Relaxed structures: Sr2RuGa

In Sr2RuGa, a fraction x of the Sr atoms was replaced by Ca. Every composition used one cell of 16 atoms with 8 of these sites, and the atoms and the lattice relaxed.

Sr2RuGa (R3m), relaxed in PBEsol:
{"group": "R3m", "cell": {"a": 4.264, "c": 24.146}, "sites": [["Ga", "3a", 0, 0, 0.7518], ["Ru", "3a", 0, 0, 0.4183], ["Sr", "3a", 0, 0, 0.0003], ["Sr", "3a", 0, 0, 0.1698]]}

Sr2RuGa (R3m), relaxed in HSE06:
{"group": "R3m", "cell": {"a": 4.286, "c": 24.895}, "sites": [["Ga", "3a", 0, 0, 0.7517], ["Ru", "3a", 0, 0, 0.4183], ["Sr", "3a", 0, 0, 0.0009], ["Sr", "3a", 0, 0, 0.1693]]}

Sr2RuGa (R3m), relaxed in HSE03:
{"group": "R3m", "cell": {"a": 4.29, "c": 24.852}, "sites": [["Ga", "3a", 0, 0, 0.7517], ["Ru", "3a", 0, 0, 0.4183], ["Sr", "3a", 0, 0, 0.0008], ["Sr", "3a", 0, 0, 0.1693]]}

Sr7CaRu4Ga4 (R3m), relaxed in PBEsol:
{"group": "R3m", "cell": {"a": 8.511, "c": 23.906}, "sites": [["Ca", "3a", 0, 0, 0.993], ["Ga", "3a", 0, 0, 0.2489], ["Ga", "9b", 0.1667, 0.3334, 0.5823], ["Ru", "3a", 0, 0, 0.582], ["Ru", "9b", 0.0004, 0.5002, 0.5822], ["Sr", "3a", 0, 0, 0.8302], ["Sr", "9b", 0.0007, 0.5004, 0.8294], ["Sr", "9b", 0.1667, 0.3334, 0.3343]]}

Sr7CaRu4Ga4 (R3m), relaxed in HSE06:
{"group": "R3m", "cell": {"a": 8.551, "c": 24.661}, "sites": [["Ca", "3a", 0, 0, 0.0074], ["Ga", "3a", 0, 0, 0.7513], ["Ga", "9b", 0.0001, 0.5, 0.7509], ["Ru", "3a", 0, 0, 0.418], ["Ru", "9b", "1/6", 0.3333, 0.7512], ["Sr", "3a", 0, 0, 0.169], ["Sr", "9b", 0.1667, 0.3334, 0.3329], ["Sr", "9b", 0.1669, 0.3338, 0.5034]]}

Sr7CaRu4Ga4 (R3m), relaxed in HSE03:
{"group": "R3m", "cell": {"a": 8.56, "c": 24.614}, "sites": [["Ca", "3a", 0, 0, 0.0073], ["Ga", "3a", 0, 0, 0.7512], ["Ga", "9b", 0.0001, 0.5, 0.7509], ["Ru", "3a", 0, 0, 0.418], ["Ru", "9b", 0.1667, 0.3335, 0.7512], ["Sr", "3a", 0, 0, 0.1691], ["Sr", "9b", 0.1667, 0.3334, 0.3328], ["Sr", "9b", 0.1669, 0.3338, 0.5034]]}

SrCaRuGa (Pm), relaxed in r2SCAN:
{"group": "Pm", "cell": {"a": 7.349, "b": 4.25, "c": 8.326, "beta": 106.64}, "sites": [["Ca", "1a", 0.5048, 0, 0.0152], ["Ca", "1b", 0.1634, 0.5, 0.4955], ["Ga", "1a", 0.252, 0, 0.2572], ["Ga", "1b", 0.7513, 0.5, 0.2534], ["Ru", "1a", 0.9179, 0, 0.2546], ["Ru", "1b", 0.4181, 0.5, 0.2551], ["Sr", "1a", 0.6703, 0, 0.518], ["Sr", "1b", 0.0026, 0.5, 0.9923]]}

SrCaRuGa (Pm), relaxed in PBEsol:
{"group": "Pm", "cell": {"a": 7.314, "b": 4.238, "c": 8.193, "beta": 108.39}, "sites": [["Ca", "1a", 0.1703, 0, 0.4971], ["Ca", "1b", 0.4967, 0.5, 0.014], ["Ga", "1a", 0.7509, 0, 0.2524], ["Ga", "1b", 0.2525, 0.5, 0.2583], ["Ru", "1a", 0.418, 0, 0.2555], ["Ru", "1b", 0.9175, 0.5, 0.254], ["Sr", "1a", 0.9958, 0, 0.9923], ["Sr", "1b", 0.6789, 0.5, 0.5177]]}

SrCaRuGa (Pm), relaxed in HSE06:
{"group": "Pm", "cell": {"a": 7.352, "b": 4.252, "c": 8.329, "beta": 106.65}, "sites": [["Ca", "1a", 0.1637, 0, 0.4972], ["Ca", "1b", 0.5038, 0.5, 0.0133], ["Ga", "1a", 0.751, 0, 0.2525], ["Ga", "1b", 0.2522, 0.5, 0.258], ["Ru", "1a", 0.4182, 0, 0.2554], ["Ru", "1b", 0.9177, 0.5, 0.2543], ["Sr", "1a", 0.0033, 0, 0.9929], ["Sr", "1b", 0.6706, 0.5, 0.5177]]}

SrCaRuGa (Pm), relaxed in HSE03:
{"group": "Pm", "cell": {"a": 7.36, "b": 4.257, "c": 8.319, "beta": 106.78}, "sites": [["Ca", "1a", 0.1641, 0, 0.4972], ["Ca", "1b", 0.5034, 0.5, 0.0133], ["Ga", "1a", 0.751, 0, 0.2526], ["Ga", "1b", 0.2522, 0.5, 0.2579], ["Ru", "1a", 0.4181, 0, 0.2553], ["Ru", "1b", 0.9177, 0.5, 0.2544], ["Sr", "1a", 0.0028, 0, 0.9927], ["Sr", "1b", 0.6711, 0.5, 0.5178]]}

SrCa3Ru2Ga2 (Cm), relaxed in PBEsol:
{"group": "Cm", "cell": {"a": 14.623, "b": 8.448, "c": 8.83, "beta": 123.1}, "sites": [["Ca", "2a", 0.3327, 0, 0.49], ["Ca", "2a", 0.4982, 0.5, 0.9999], ["Ca", "4b", 0.0802, 0.25, 0.4935], ["Ca", "4b", 0.2496, 0.2466, 0.9956], ["Ga", "2a", 0.2456, 0, 0.7366], ["Ga", "2a", 0.248, 0.5, 0.7445], ["Ga", "4b", 0.4995, 0.2497, 0.7483], ["Ru", "2a", 0.0827, 0, 0.7477], ["Ru", "2a", 0.0831, 0.5, 0.7488], ["Ru", "4b", 0.3308, 0.2502, 0.7429], ["Sr", "2a", 0.0022, 0.5, 0.0199], ["Sr", "2a", 0.3264, 0.5, 0.4696]]}

SrCa3Ru2Ga2 (Cm), relaxed in HSE06:
{"group": "Cm", "cell": {"a": 14.659, "b": 8.471, "c": 9.085, "beta": 121.96}, "sites": [["Ca", "2a", 0.3333, 0, 0.4922], ["Ca", "2a", 0.4973, 0.5, 0.9974], ["Ca", "4b", 0.0821, 0.2501, 0.4963], ["Ca", "4b", 0.2479, 0.247, 0.9929], ["Ga", "2a", 0.2462, 0, 0.7384], ["Ga", "2a", 0.2485, 0.5, 0.7458], ["Ga", "4b", 0.4992, 0.2496, 0.7473], ["Ru", "2a", 0.0822, 0, 0.7468], ["Ru", "2a", 0.0827, 0.5, 0.7481], ["Ru", "4b", 0.331, 0.2502, 0.7431], ["Sr", "2a", 0.0011, 0.5, 0.0164], ["Sr", "2a", 0.3274, 0.5, 0.473]]}

SrCa3Ru2Ga2 (Cm), relaxed in HSE03:
{"group": "Cm", "cell": {"a": 14.677, "b": 8.482, "c": 9.07, "beta": 122.06}, "sites": [["Ca", "2a", 0.3333, 0, 0.4921], ["Ca", "2a", 0.4974, 0.5, 0.9975], ["Ca", "4b", 0.082, 0.2502, 0.496], ["Ca", "4b", 0.248, 0.2469, 0.9933], ["Ga", "2a", 0.2462, 0, 0.7383], ["Ga", "2a", 0.2485, 0.5, 0.7459], ["Ga", "4b", 0.4991, 0.2496, 0.7473], ["Ru", "2a", 0.0822, 0, 0.7468], ["Ru", "2a", 0.0827, 0.5, 0.7481], ["Ru", "4b", 0.331, 0.2502, 0.7433], ["Sr", "2a", 0.0012, 0.5, 0.0167], ["Sr", "2a", 0.3273, 0.5, 0.4727]]}

Ca2RuGa (R3m), relaxed in r2SCAN:
{"group": "R3m", "cell": {"a": 4.222, "c": 22.127}, "sites": [["Ca", "3a", 0, 0, 0.1712], ["Ca", "3a", 0, 0, 0.999], ["Ga", "3a", 0, 0, 0.7519], ["Ru", "3a", 0, 0, 0.4182]]}

Ca2RuGa (R3m), relaxed in PBEsol:
{"group": "R3m", "cell": {"a": 4.216, "c": 21.295}, "sites": [["Ca", "3a", 0, 0, 0.0021], ["Ca", "3a", 0, 0, 0.8277], ["Ga", "3a", 0, 0, 0.2481], ["Ru", "3a", 0, 0, 0.582]]}

Ca2RuGa (R3m), relaxed in HSE06:
{"group": "R3m", "cell": {"a": 4.227, "c": 22.173}, "sites": [["Ca", "3a", 0, 0, 0.0011], ["Ca", "3a", 0, 0, 0.8286], ["Ga", "3a", 0, 0, 0.2482], ["Ru", "3a", 0, 0, 0.5818]]}

Ca2RuGa (R3m), relaxed in HSE03:
{"group": "R3m", "cell": {"a": 4.231, "c": 22.143}, "sites": [["Ca", "3a", 0, 0, 0.0012], ["Ca", "3a", 0, 0, 0.8286], ["Ga", "3a", 0, 0, 0.2482], ["Ru", "3a", 0, 0, 0.5819]]}
